Relaxed structures: GaAl2N3

One point defect at a time was put into GaAl2N3: Ga-on-Al antisite (site 2 of 2); Al-on-Ga antisite. The perfect cell has 48 atoms. Its lattice was held, and the atoms relaxed.

GaAl2N3 (Cmc21), relaxed in r2SCAN:
{"group": "Cmc2_1", "cell": {"a": 3.132, "b": 16.259, "c": 5.055}, "sites": [["Al", "4a", 0, 0.1126, 0.9996], ["Al", "4a", 0, 0.2233, 0.5008], ["Ga", "4a", 0, 0.4439, 0.9986], ["N", "4a", 0, 0.1142, 0.6257], ["N", "4a", 0, 0.2225, 0.1229], ["N", "4a", 0, 0.4418, 0.6123]]}

GaAl2N3 (Cmc21), relaxed in r2SCAN+D3(BJ):
{"group": "Cmc2_1", "cell": {"a": 3.123, "b": 16.211, "c": 5.039}, "sites": [["Al", "4a", 0, 0.1126, 0.9997], ["Al", "4a", 0, 0.2234, 0.5009], ["Ga", "4a", 0, 0.4439, 0.9986], ["N", "4a", 0, 0.1142, 0.6257], ["N", "4a", 0, 0.2226, 0.1229], ["N", "4a", 0, 0.4418, 0.6122]]}

A neutral Ga-on-Al antisite (site 2 of 2) in GaAl2N3 (Cmc21), 48-atom cell, relaxed in r2SCAN:
48
Lattice="6.2641 0 5.0555 6.2641 0 -5.0555 -4.6981 8.1294 0" pbc="T T T"
Al 3.131 1.83 -2.529
Al 6.265 1.832 -2.529
Al 1.566 4.498 -2.523
Al 4.698 4.493 -2.514
Ga 0.006 7.222 -2.545
Ga 3.13 7.219 -2.525
N 4.699 0.947 -1.96
N 7.83 0.949 -1.956
N 3.128 3.616 -1.903
N 6.267 3.618 -1.902
N 1.563 6.272 -1.891
N 4.698 6.272 -1.895
Ga 1.564 0.918 -0.007
Ga 4.702 0.922 -0.007
Ga 7.829 0.913 -0.006
Ga 10.962 0.915 -0.006
Al 0.003 3.625 0.004
Al 3.13 3.629 0.004
Al 6.267 3.631 0.004
Al 9.392 3.623 0.004
Ga -1.566 6.298 -0.007
Al 1.572 6.297 -0.004
Al 4.698 6.298 -0.002
Al 7.824 6.297 -0.004
N 0 1.856 0.638
N 3.132 1.855 0.637
N 6.267 1.861 0.639
N 9.393 1.851 0.638
N -1.567 4.465 0.639
N 1.565 4.511 0.622
N 4.698 4.507 0.614
N 7.832 4.512 0.622
N -3.169 7.205 0.586
N 0.037 7.207 0.585
N 3.133 7.184 0.561
N 6.262 7.185 0.561
Al 3.132 1.83 2.527
Al 6.264 1.832 2.527
Al 1.567 4.498 2.532
Al 4.698 4.491 2.521
Ga 0.002 7.22 2.531
Ga 3.126 7.221 2.51
N 7.829 0.945 3.096
N 4.698 0.95 3.099
N 3.133 3.618 3.149
N 6.263 3.619 3.149
N 4.698 6.274 3.109
N 1.569 6.272 3.165

A neutral Ga-on-Al antisite (site 2 of 2) in GaAl2N3 (Cmc21), 48-atom cell, relaxed in PBEsol:
48
Lattice="6.2738 0 5.061 6.2738 0 -5.061 -4.7053 8.1381 0" pbc="T T T"
Al 3.136 1.83 -2.531
Al 6.275 1.832 -2.531
Al 1.568 4.504 -2.526
Al 4.705 4.499 -2.517
Ga 0.007 7.23 -2.548
Ga 3.135 7.227 -2.528
N 4.706 0.945 -1.96
N 7.842 0.947 -1.957
N 3.133 3.62 -1.905
N 6.277 3.622 -1.905
N 1.565 6.282 -1.895
N 4.705 6.283 -1.897
Ga 1.566 0.919 -0.007
Ga 4.709 0.922 -0.007
Ga 7.841 0.914 -0.007
Ga 10.979 0.916 -0.007
Al 0.003 3.629 0.004
Al 3.135 3.633 0.005
Al 6.277 3.635 0.005
Al 9.406 3.627 0.004
Ga -1.568 6.306 -0.008
Al 1.574 6.305 -0.003
Al 4.705 6.307 -0.001
Al 7.837 6.306 -0.003
N 0 1.854 0.637
N 3.137 1.854 0.636
N 6.277 1.859 0.638
N 9.408 1.85 0.637
N -1.569 4.472 0.638
N 1.568 4.516 0.622
N 4.705 4.512 0.614
N 7.844 4.517 0.622
N -3.17 7.214 0.587
N 0.034 7.216 0.587
N 3.137 7.195 0.563
N 6.273 7.196 0.563
Al 3.137 1.83 2.531
Al 6.274 1.832 2.531
Al 1.569 4.504 2.535
Al 4.705 4.496 2.524
Ga 0.002 7.227 2.533
Ga 3.13 7.229 2.513
N 4.705 0.948 3.104
N 7.842 0.943 3.102
N 4.706 6.284 3.113
N 3.138 3.622 3.152
N 6.273 3.623 3.152
N 1.572 6.282 3.166

A neutral Ga-on-Al antisite (site 2 of 2) in GaAl2N3 (Cmc21), 48-atom cell, relaxed in r2SCAN+D3(BJ):
48
Lattice="6.2459 0 5.039 6.2459 0 -5.039 -4.6844 8.1054 0" pbc="T T T"
Al 3.122 1.824 -2.52
Al 6.247 1.827 -2.52
Al 1.561 4.485 -2.515
Al 4.684 4.479 -2.505
Ga 0.007 7.201 -2.537
Ga 3.121 7.198 -2.516
N 4.685 0.945 -1.954
N 7.807 0.946 -1.95
N 3.119 3.605 -1.896
N 6.249 3.607 -1.896
N 1.558 6.253 -1.885
N 4.684 6.254 -1.889
Ga 1.559 0.916 -0.007
Ga 4.689 0.919 -0.007
Ga 7.806 0.91 -0.006
Ga 10.93 0.913 -0.006
Al 0.003 3.615 0.004
Al 3.121 3.619 0.005
Al 6.249 3.621 0.005
Al 9.364 3.612 0.004
Ga -1.561 6.279 -0.007
Al 1.568 6.278 -0.003
Al 4.684 6.279 -0.002
Al 7.801 6.279 -0.003
N 9.366 1.846 0.636
N 0 1.85 0.636
N 3.123 1.85 0.635
N 6.249 1.855 0.636
N -1.562 4.451 0.637
N 1.561 4.497 0.62
N 4.684 4.494 0.612
N 7.809 4.499 0.62
N -3.159 7.184 0.583
N 0.037 7.186 0.583
N 3.124 7.163 0.558
N 6.244 7.164 0.558
Al 3.123 1.825 2.519
Al 6.246 1.826 2.519
Al 1.562 4.485 2.524
Al 4.684 4.477 2.513
Ga 0.002 7.199 2.523
Ga 3.116 7.2 2.502
N 4.685 0.947 3.089
N 7.807 0.943 3.086
N 3.124 3.608 3.139
N 6.245 3.609 3.139
N 4.685 6.255 3.098
N 1.565 6.253 3.154

A neutral Al-on-Ga antisite in GaAl2N3 (Cmc21), 48-atom cell, relaxed in r2SCAN:
48
Lattice="6.2641 0 5.0555 6.2641 0 -5.0555 -4.6981 8.1294 0" pbc="T T T"
Al 3.13 1.829 -2.53
Al 6.268 1.826 -2.53
Al 1.571 4.506 -2.522
Al 4.695 4.504 -2.522
Ga 0.005 7.215 -2.535
Al 3.132 7.217 -2.529
N 4.698 0.946 -1.961
N 7.829 0.903 -1.979
N 3.132 3.617 -1.906
N 6.265 3.619 -1.908
N 1.604 6.296 -1.911
N 4.661 6.294 -1.911
Ga 1.566 0.905 0.003
Ga 4.698 0.913 -0.008
Ga 7.83 0.908 -0.018
Ga 10.962 0.913 -0.008
Al 0 3.633 0.003
Al 3.132 3.631 0.004
Al 6.265 3.633 0.004
Al 9.395 3.63 0.004
Al -1.572 6.301 0.01
Al 1.569 6.301 -0.013
Al 4.695 6.3 -0.012
Al 7.836 6.302 0.01
N 0 1.857 0.634
N 3.132 1.856 0.635
N 6.267 1.855 0.632
N 9.392 1.853 0.632
N -1.566 4.509 0.622
N 1.566 4.515 0.618
N 4.698 4.514 0.618
N 7.831 4.51 0.622
N -3.132 7.183 0.623
N 0.003 7.182 0.564
N 3.132 7.183 0.569
N 6.261 7.182 0.564
Al 3.127 1.823 2.526
Al 6.267 1.832 2.526
Al 1.566 4.502 2.532
Al 4.696 4.499 2.532
Ga -0.005 7.216 2.521
Ga 3.132 7.217 2.52
N 4.7 0.947 3.094
N 7.83 0.942 3.103
N 3.129 3.614 3.148
N 6.267 3.624 3.147
N 1.565 6.277 3.171
N 4.699 6.275 3.171

A neutral Al-on-Ga antisite in GaAl2N3 (Cmc21), 48-atom cell, relaxed in r2SCAN+D3(BJ):
48
Lattice="6.2459 0 5.039 6.2459 0 -5.039 -4.6844 8.1054 0" pbc="T T T"
Al 3.122 1.823 -2.521
Al 6.251 1.82 -2.521
Al 1.566 4.495 -2.515
Al 4.68 4.492 -2.515
Ga 0.006 7.194 -2.524
Al 3.123 7.195 -2.521
N 4.686 0.943 -1.955
N 7.807 0.899 -1.971
N 3.122 3.607 -1.902
N 6.244 3.608 -1.903
N 1.6 6.278 -1.903
N 4.646 6.276 -1.904
Ga 1.561 0.902 0.004
Ga 4.685 0.91 -0.007
Ga 7.807 0.905 -0.016
Ga 10.93 0.91 -0.007
Al 0 3.621 0.003
Al 3.123 3.619 0.003
Al 6.248 3.622 0.003
Al 9.367 3.618 0.003
Al -1.567 6.283 0.01
Al 1.564 6.282 -0.012
Al 4.682 6.282 -0.012
Al 7.813 6.284 0.009
N 6.249 1.85 0.63
N 9.365 1.848 0.631
N 0 1.852 0.633
N 3.123 1.851 0.634
N -1.563 4.496 0.618
N 1.562 4.501 0.615
N 4.684 4.5 0.614
N 7.809 4.498 0.619
N -3.122 7.161 0.619
N 0.003 7.161 0.564
N 3.123 7.161 0.567
N 6.243 7.161 0.564
Al 3.117 1.818 2.519
Al 6.248 1.826 2.518
Al 1.56 4.487 2.523
Al 4.685 4.487 2.523
Ga -0.005 7.194 2.515
Ga 3.123 7.196 2.513
N 4.684 0.944 3.084
N 7.807 0.94 3.092
N 3.121 3.605 3.135
N 6.249 3.612 3.136
N 1.56 6.256 3.16
N 4.685 6.256 3.16
